Relaxed structures: NbMo3

In NbMo3, a fraction x of the Nb atoms was replaced by Ta. Every composition used one cell of 12 atoms with 3 of these sites, and the atoms and the lattice relaxed.

NbMo3 (Immm), relaxed in r2SCAN (our DFT code):
{"group": "Immm", "cell": {"a": 4.497, "b": 4.502, "c": 6.371}, "sites": [["Mo", "2c", 0, 0, 0.5], ["Mo", "4j", 0, 0.5, 0.25], ["Nb", "2a", 0, 0, 0]]}

NbMo3 (Immm), relaxed in PBEsol (our DFT code):
{"group": "Immm", "cell": {"a": 4.464, "b": 4.471, "c": 6.326}, "sites": [["Mo", "2c", 0, 0, 0.5], ["Mo", "4j", 0, 0.5, 0.25], ["Nb", "2a", 0, 0, 0]]}

NbMo3 (Immm), relaxed in optPBE-vdW (VASP):
{"group": "Immm", "cell": {"a": 4.52, "b": 4.527, "c": 6.405}, "sites": [["Mo", "2c", 0, 0, 0.5], ["Mo", "4j", 0, 0.5, 0.2499], ["Nb", "2a", 0, 0, 0]]}

NbMo3 (started in Immm), relaxed in HSE06 (our DFT code):
{"group": "I4/mmm", "cell": {"a": 4.477, "c": 6.34}, "sites": [["Mo", "2b", 0, 0, 0.5], ["Mo", "4d", 0, 0.5, 0.25], ["Nb", "2a", 0, 0, 0]]}

TaNb2Mo9 (Immm), relaxed in PBEsol (our DFT code):
{"group": "Immm", "cell": {"a": 4.466, "b": 6.326, "c": 13.411}, "sites": [["Mo", "2d", 0, 0.5, 0], ["Mo", "4h", 0, 0.2493, 0.5], ["Mo", "4j", 0, 0.5, 0.334], ["Mo", "8l", 0, 0.2503, 0.1669], ["Nb", "4i", 0, 0, 0.3331], ["Ta", "2a", 0, 0, 0]]}

TaNb2Mo9 (Immm), relaxed in optPBE-vdW (VASP):
{"group": "Immm", "cell": {"a": 4.522, "b": 6.406, "c": 13.582}, "sites": [["Mo", "2d", 0, 0.5, 0], ["Mo", "4h", 0, 0.2492, 0.5], ["Mo", "4j", 0, 0.5, 0.334], ["Mo", "8l", 0, 0.2503, 0.1669], ["Nb", "4i", 0, 0, 0.3331], ["Ta", "2a", 0, 0, 0]]}

TaNb2Mo9 (Immm), relaxed in HSE06 (our DFT code):
{"group": "Immm", "cell": {"a": 4.482, "b": 6.341, "c": 13.427}, "sites": [["Mo", "2d", 0, 0.5, 0], ["Mo", "4h", 0, 0.2491, 0.5], ["Mo", "4j", 0, 0.5, 0.3341], ["Mo", "8l", 0, 0.2505, 0.167], ["Nb", "4i", 0, 0, 0.3331], ["Ta", "2a", 0, 0, 0]]}

Ta2NbMo9 (Immm), relaxed in PBEsol (our DFT code):
{"group": "Immm", "cell": {"a": 4.468, "b": 6.326, "c": 13.41}, "sites": [["Mo", "2a", 0, 0, 0], ["Mo", "4h", 0, 0.2492, 0.5], ["Mo", "4i", 0, 0, 0.3327], ["Mo", "8l", 0, 0.2504, 0.1664], ["Nb", "2d", 0, 0.5, 0], ["Ta", "4j", 0, 0.5, 0.3335]]}

Ta2NbMo9 (Immm), relaxed in optPBE-vdW (VASP):
{"group": "Immm", "cell": {"a": 4.524, "b": 6.407, "c": 13.582}, "sites": [["Mo", "2a", 0, 0, 0], ["Mo", "4h", 0, 0.2492, 0.5], ["Mo", "4i", 0, 0, 0.3327], ["Mo", "8l", 0, 0.2504, 0.1664], ["Nb", "2d", 0, 0.5, 0], ["Ta", "4j", 0, 0.5, 0.3336]]}

Ta2NbMo9 (Immm), relaxed in HSE06 (our DFT code):
{"group": "Immm", "cell": {"a": 4.486, "b": 6.342, "c": 13.426}, "sites": [["Mo", "2a", 0, 0, 0], ["Mo", "4h", 0, 0.2489, 0.5], ["Mo", "4i", 0, 0, 0.3326], ["Mo", "8l", 0, 0.2504, 0.1663], ["Nb", "2d", 0, 0.5, 0], ["Ta", "4j", 0, 0.5, 0.3336]]}

TaMo3 (Immm), relaxed in r2SCAN (our DFT code):
{"group": "Immm", "cell": {"a": 4.497, "b": 4.503, "c": 6.368}, "sites": [["Mo", "2c", 0, 0, 0.5], ["Mo", "4j", 0, 0.5, 0.2499], ["Ta", "2a", 0, 0, 0]]}

TaMo3 (started in Immm), relaxed in PBEsol (our DFT code):
{"group": "I4/mmm", "cell": {"a": 4.47, "c": 6.327}, "sites": [["Mo", "2b", 0, 0, 0.5], ["Mo", "4d", 0, 0.5, 0.25], ["Ta", "2a", 0, 0, 0]]}

TaMo3 (started in Immm), relaxed in optPBE-vdW (VASP):
{"group": "I4/mmm", "cell": {"a": 4.527, "c": 6.408}, "sites": [["Mo", "2b", 0, 0, 0.5], ["Mo", "4d", 0, 0.5, 0.25], ["Ta", "2a", 0, 0, 0]]}

TaMo3 (Immm), relaxed in HSE06 (our DFT code):
{"group": "Immm", "cell": {"a": 4.476, "b": 4.489, "c": 6.344}, "sites": [["Mo", "2c", 0, 0, 0.5], ["Mo", "4j", 0, 0.5, 0.2499], ["Ta", "2a", 0, 0, 0]]}
